Relaxed structures: PtAu

A uniaxial stress strained PtAu along [0001]. Positive strain is tensile. The atoms and the rest of the lattice relaxed, so that the only stress is the imposed one.

PtAu (P-6m2), relaxed in MS2 (VASP):
{"group": "P-6m2", "cell": {"a": 2.773, "c": 4.767}, "sites": [["Au", "1b", 0, 0, 0.5], ["Pt", "1e", "2/3", "1/3", 0]]}

PtAu (P-6m2), -1% uniaxial strain along [0001], relaxed in r2SCAN (VASP):
{"group": "P-6m2", "cell": {"a": 2.812, "c": 4.781}, "sites": [["Au", "1b", 0, 0, 0.5], ["Pt", "1e", "2/3", "1/3", 0]]}

PtAu (P-6m2), -1% uniaxial strain along [0001], relaxed in PBEsol (VASP):
{"group": "P-6m2", "cell": {"a": 2.792, "c": 4.718}, "sites": [["Au", "1b", 0, 0, 0.5], ["Pt", "1e", "2/3", "1/3", 0]]}

PtAu (P-6m2), -1% uniaxial strain along [0001], relaxed in MS2 (VASP):
{"group": "P-6m2", "cell": {"a": 2.781, "c": 4.72}, "sites": [["Au", "1b", 0, 0, 0.5], ["Pt", "1e", "2/3", "1/3", 0]]}

PtAu (P-6m2), -0.5% uniaxial strain along [0001], relaxed in r2SCAN (VASP):
{"group": "P-6m2", "cell": {"a": 2.807, "c": 4.805}, "sites": [["Au", "1b", 0, 0, 0.5], ["Pt", "1e", "2/3", "1/3", 0]]}

PtAu (P-6m2), -0.5% uniaxial strain along [0001], relaxed in PBEsol (VASP):
{"group": "P-6m2", "cell": {"a": 2.787, "c": 4.742}, "sites": [["Au", "1b", 0, 0, 0.5], ["Pt", "1e", "2/3", "1/3", 0]]}

PtAu (P-6m2), -0.5% uniaxial strain along [0001], relaxed in MS2 (VASP):
{"group": "P-6m2", "cell": {"a": 2.777, "c": 4.744}, "sites": [["Au", "1b", 0, 0, 0.5], ["Pt", "1e", "2/3", "1/3", 0]]}

PtAu (P-6m2), +0.5% uniaxial strain along [0001], relaxed in r2SCAN (VASP):
{"group": "P-6m2", "cell": {"a": 2.799, "c": 4.853}, "sites": [["Au", "1b", 0, 0, 0.5], ["Pt", "1e", "2/3", "1/3", 0]]}

PtAu (P-6m2), +0.5% uniaxial strain along [0001], relaxed in PBEsol (VASP):
{"group": "P-6m2", "cell": {"a": 2.779, "c": 4.79}, "sites": [["Au", "1b", 0, 0, 0.5], ["Pt", "1e", "2/3", "1/3", 0]]}

PtAu (P-6m2), +0.5% uniaxial strain along [0001], relaxed in MS2 (VASP):
{"group": "P-6m2", "cell": {"a": 2.769, "c": 4.791}, "sites": [["Au", "1b", 0, 0, 0.5], ["Pt", "1e", "2/3", "1/3", 0]]}

PtAu (P-6m2), +1% uniaxial strain along [0001], relaxed in r2SCAN (VASP):
{"group": "P-6m2", "cell": {"a": 2.795, "c": 4.877}, "sites": [["Au", "1b", 0, 0, 0.5], ["Pt", "1e", "2/3", "1/3", 0]]}

PtAu (P-6m2), +1% uniaxial strain along [0001], relaxed in PBEsol (VASP):
{"group": "P-6m2", "cell": {"a": 2.775, "c": 4.814}, "sites": [["Au", "1b", 0, 0, 0.5], ["Pt", "1e", "2/3", "1/3", 0]]}

PtAu (P-6m2), +1% uniaxial strain along [0001], relaxed in MS2 (VASP):
{"group": "P-6m2", "cell": {"a": 2.765, "c": 4.815}, "sites": [["Au", "1b", 0, 0, 0.5], ["Pt", "1e", "2/3", "1/3", 0]]}

PtAu (P-6m2), +1% uniaxial strain along [0001], other dimensions held, relaxed in r2SCAN (VASP):
{"group": "P-6m2", "cell": {"a": 2.803, "c": 4.877}, "sites": [["Au", "1b", 0, 0, 0.5], ["Pt", "1e", "2/3", "1/3", 0]]}

PtAu (P-6m2), +1% uniaxial strain along [0001], other dimensions held, relaxed in PBEsol (VASP):
{"group": "P-6m2", "cell": {"a": 2.783, "c": 4.814}, "sites": [["Au", "1b", 0, 0, 0.5], ["Pt", "1e", "2/3", "1/3", 0]]}

PtAu (P-6m2), +1% uniaxial strain along [0001], other dimensions held, relaxed in MS2 (VASP):
{"group": "P-6m2", "cell": {"a": 2.773, "c": 4.815}, "sites": [["Au", "1b", 0, 0, 0.5], ["Pt", "1e", "2/3", "1/3", 0]]}
